Relaxed structures: Sn3Ge4Si5

In Sn3Ge4Si5, one Si atom in 10 (site 3 of 5) was replaced by B or Pb. All runs used one cell of 24 atoms, in which the atoms and the lattice relaxed.

Sn3Ge4Si5 (Pm), relaxed in r2SCAN+rVV10:
{"group": "Pm", "cell": {"a": 7.088, "b": 4.088, "c": 10.022, "beta": 90.05}, "sites": [["Ge", "1a", 0.0007, 0, 0.5165], ["Ge", "1a", 0.3251, 0, 0.8397], ["Ge", "1a", 0.6721, 0, 0.1457], ["Ge", "1a", 0.6729, 0, 0.9024], ["Si", "1a", 0.3182, 0, 0.6007], ["Si", "1b", 0.1599, 0.5, 0.9158], ["Si", "1b", 0.1617, 0.5, 0.1498], ["Si", "1b", 0.8411, 0.5, 0.8304], ["Si", "1b", 0.8479, 0.5, 0.5958], ["Sn", "1a", 0.0038, 0, 0.2514], ["Sn", "1b", 0.4965, 0.5, 0.2366], ["Sn", "1b", 0.4999, 0.5, 0.5153]]}

Sn3Ge4Si5 (Pm), relaxed in r2SCANh:
{"group": "Pm", "cell": {"a": 7.089, "b": 4.093, "c": 10.021, "beta": 90.07}, "sites": [["Ge", "1a", 0.0007, 0, 0.5163], ["Ge", "1a", 0.3254, 0, 0.8394], ["Ge", "1a", 0.6717, 0, 0.1465], ["Ge", "1a", 0.6725, 0, 0.9031], ["Si", "1a", 0.3187, 0, 0.6002], ["Si", "1b", 0.1604, 0.5, 0.9159], ["Si", "1b", 0.1621, 0.5, 0.1503], ["Si", "1b", 0.8405, 0.5, 0.8305], ["Si", "1b", 0.8476, 0.5, 0.5955], ["Sn", "1a", 0.004, 0, 0.2508], ["Sn", "1b", 0.4968, 0.5, 0.2364], ["Sn", "1b", 0.4997, 0.5, 0.5152]]}

B substituting for Si (site 3 of 5) in Sn3Ge4Si5 (Pm), 1 in 10, relaxed in r2SCAN:
24
Lattice="0 8.0767 0 7.0115 -4.0384 -0.0049 0.0069 4.0384 -9.9986" pbc="T T T"
Ge 4.737 4.016 -8.638
Si 1.086 6.058 -8.572
Ge 4.737 8.099 -8.638
Si 1.13 10.096 -8.523
Sn 3.477 6.058 -7.687
Sn 3.49 2.019 -7.596
Sn 0.015 4.034 -7.428
Sn 0.015 8.081 -7.428
Sn 3.564 6.058 -4.862
Ge 6.991 -0.041 -4.777
Sn 3.51 2.019 -4.814
Ge 6.991 4.079 -4.777
Si 5.964 2.019 -4.017
Si 2.227 4.063 -3.979
Si 2.227 8.052 -3.979
Si 5.938 6.058 -3.789
B 5.93 -2.019 -1.733
Si 5.885 2.019 -1.678
Ge 2.299 0.014 -1.589
Ge 2.299 4.025 -1.589
Ge 4.835 -0.182 -1.074
Ge 4.835 4.22 -1.074
Si 0.908 2.019 -0.939
Si 1.126 6.058 -0.865

B substituting for Si (site 3 of 5) in Sn3Ge4Si5 (Pm), 1 in 10, relaxed in PBEsol:
24
Lattice="0 8.0481 0 6.9858 -4.0241 -0.0053 0.0074 4.0241 -9.9793" pbc="T T T"
Ge 4.724 3.999 -8.629
Si 1.071 6.036 -8.563
Ge 4.724 8.073 -8.629
Si 1.122 10.06 -8.51
Sn 3.46 6.036 -7.68
Sn 3.474 2.012 -7.573
Sn 0.016 4.019 -7.403
Sn 0.016 8.053 -7.403
Sn 3.558 6.036 -4.863
Ge 6.964 -0.045 -4.764
Sn 3.498 2.012 -4.799
Ge 6.964 4.069 -4.764
Si 5.945 2.012 -4.008
Si 2.221 4.053 -3.967
Si 2.221 8.019 -3.967
Si 5.915 6.036 -3.775
B 5.904 -2.012 -1.73
Si 5.861 2.012 -1.672
Ge 2.295 0.018 -1.577
Ge 2.295 4.006 -1.577
Ge 4.825 -0.191 -1.084
Ge 4.825 4.215 -1.084
Si 0.893 2.012 -0.946
Si 1.122 6.036 -0.867

B substituting for Si (site 3 of 5) in Sn3Ge4Si5 (Pm), 1 in 10, relaxed in r2SCAN+rVV10:
24
Lattice="0 8.0482 0 6.989 -4.0241 -0.005 0.007 4.0241 -9.9695" pbc="T T T"
Ge 4.724 4.002 -8.615
Ge 4.724 8.07 -8.615
Si 1.08 6.036 -8.547
Si 1.127 10.06 -8.498
Sn 3.466 6.036 -7.667
Sn 3.479 2.012 -7.572
Sn 0.014 4.019 -7.401
Sn 0.014 8.053 -7.401
Sn 3.555 6.036 -4.853
Ge 6.968 -0.042 -4.762
Sn 3.499 2.012 -4.801
Ge 6.968 4.066 -4.762
Si 5.945 2.012 -4.006
Si 2.22 4.05 -3.967
Si 2.22 8.023 -3.967
Si 5.918 6.036 -3.779
B 5.909 -2.012 -1.727
Si 5.863 2.012 -1.671
Ge 2.294 0.015 -1.581
Ge 2.294 4.009 -1.581
Ge 4.819 -0.183 -1.073
Ge 4.819 4.207 -1.073
Si 0.904 2.012 -0.938
Si 1.122 6.036 -0.864

Pb substituting for Si (site 3 of 5) in Sn3Ge4Si5 (Pm), 1 in 10, relaxed in r2SCAN:
24
Lattice="0 8.291 0 7.189 -4.1455 -0.0033 0.0046 4.1455 -10.149" pbc="T T T"
Ge 4.813 4.184 -8.625
Si 1.22 6.218 -8.62
Ge 4.813 8.253 -8.625
Si 1.171 10.364 -8.637
Sn 3.576 2.073 -7.772
Sn 0.044 4.162 -7.651
Sn 3.56 6.218 -7.651
Sn 0.044 8.274 -7.651
Ge 0.025 4.169 -4.964
Ge 0.025 8.267 -4.964
Sn 3.593 2.073 -4.937
Sn 3.569 6.218 -4.876
Si 6.111 6.218 -4.309
Si 6.089 2.073 -4.113
Si 2.287 4.129 -4.049
Si 2.287 8.308 -4.049
Pb 6.045 -2.073 -1.699
Si 6.036 2.073 -1.725
Ge 2.334 0.014 -1.629
Ge 2.334 4.132 -1.629
Ge 4.751 0.143 -0.925
Ge 4.751 4.002 -0.925
Si 1.146 6.218 -0.853
Si 1.317 2.073 -0.794

Pb substituting for Si (site 3 of 5) in Sn3Ge4Si5 (Pm), 1 in 10, relaxed in PBEsol:
24
Lattice="0 8.2737 0 7.1743 -4.1368 -0.003 0.0042 4.1368 -10.1232" pbc="T T T"
Ge 4.804 4.178 -8.606
Si 1.219 6.205 -8.596
Ge 4.804 8.233 -8.606
Si 1.165 10.342 -8.618
Sn 3.566 2.068 -7.754
Sn 0.045 4.155 -7.628
Sn 3.552 6.205 -7.618
Sn 0.045 8.256 -7.628
Ge 0.022 4.162 -4.953
Ge 0.022 8.249 -4.953
Sn 3.587 2.068 -4.926
Sn 3.562 6.205 -4.85
Si 6.1 6.205 -4.298
Si 6.077 2.068 -4.106
Si 2.279 4.117 -4.038
Si 2.279 8.293 -4.038
Pb 6.036 -2.068 -1.69
Si 6.03 2.068 -1.724
Ge 2.326 0.011 -1.623
Ge 2.326 4.126 -1.623
Ge 4.74 0.147 -0.931
Ge 4.74 3.99 -0.931
Si 1.142 6.205 -0.856
Si 1.32 2.068 -0.791

Pb substituting for Si (site 3 of 5) in Sn3Ge4Si5 (Pm), 1 in 10, relaxed in r2SCAN+rVV10:
24
Lattice="0 8.2627 0 7.1643 -4.1313 -0.0035 0.0049 4.1313 -10.1149" pbc="T T T"
Ge 4.797 4.17 -8.597
Si 1.216 6.197 -8.589
Ge 4.797 8.224 -8.597
Si 1.166 10.328 -8.607
Sn 3.565 2.066 -7.748
Sn 0.043 4.149 -7.622
Sn 3.549 6.197 -7.622
Sn 0.043 8.245 -7.622
Sn 3.582 2.066 -4.924
Ge 0.024 4.156 -4.948
Sn 3.558 6.197 -4.857
Ge 0.024 8.238 -4.948
Si 6.091 6.197 -4.296
Si 6.068 2.066 -4.102
Si 2.278 4.114 -4.035
Si 2.278 8.28 -4.035
Pb 6.024 -2.066 -1.692
Si 6.016 2.066 -1.721
Ge 2.326 0.013 -1.623
Ge 2.326 4.118 -1.623
Ge 4.734 0.143 -0.924
Ge 4.734 3.988 -0.924
Si 1.143 6.197 -0.851
Si 1.314 2.066 -0.791

Pb substituting for Si (site 3 of 5) in Sn3Ge4Si5 (Pm), 1 in 10, relaxed in r2SCANh:
24
Lattice="0 8.2657 0 7.166 -4.1328 -0.0048 0.0067 4.1328 -10.1174" pbc="T T T"
Ge 4.799 4.17 -8.595
Si 1.216 6.199 -8.586
Ge 4.799 8.229 -8.595
Si 1.172 10.332 -8.603
Sn 3.569 2.066 -7.749
Sn 0.045 4.149 -7.627
Sn 3.551 6.199 -7.633
Sn 0.045 8.25 -7.627
Ge 0.025 4.155 -4.95
Ge 0.025 8.243 -4.95
Sn 3.582 2.066 -4.926
Sn 3.558 6.199 -4.868
Si 6.089 6.199 -4.297
Si 6.068 2.066 -4.106
Si 2.282 4.117 -4.04
Si 2.282 8.281 -4.04
Pb 6.024 -2.066 -1.695
Si 6.012 2.066 -1.72
Ge 2.33 0.014 -1.625
Ge 2.33 4.119 -1.625
Ge 4.737 0.137 -0.921
Ge 4.737 3.996 -0.921
Si 1.308 2.066 -0.791
Si 1.145 6.199 -0.848
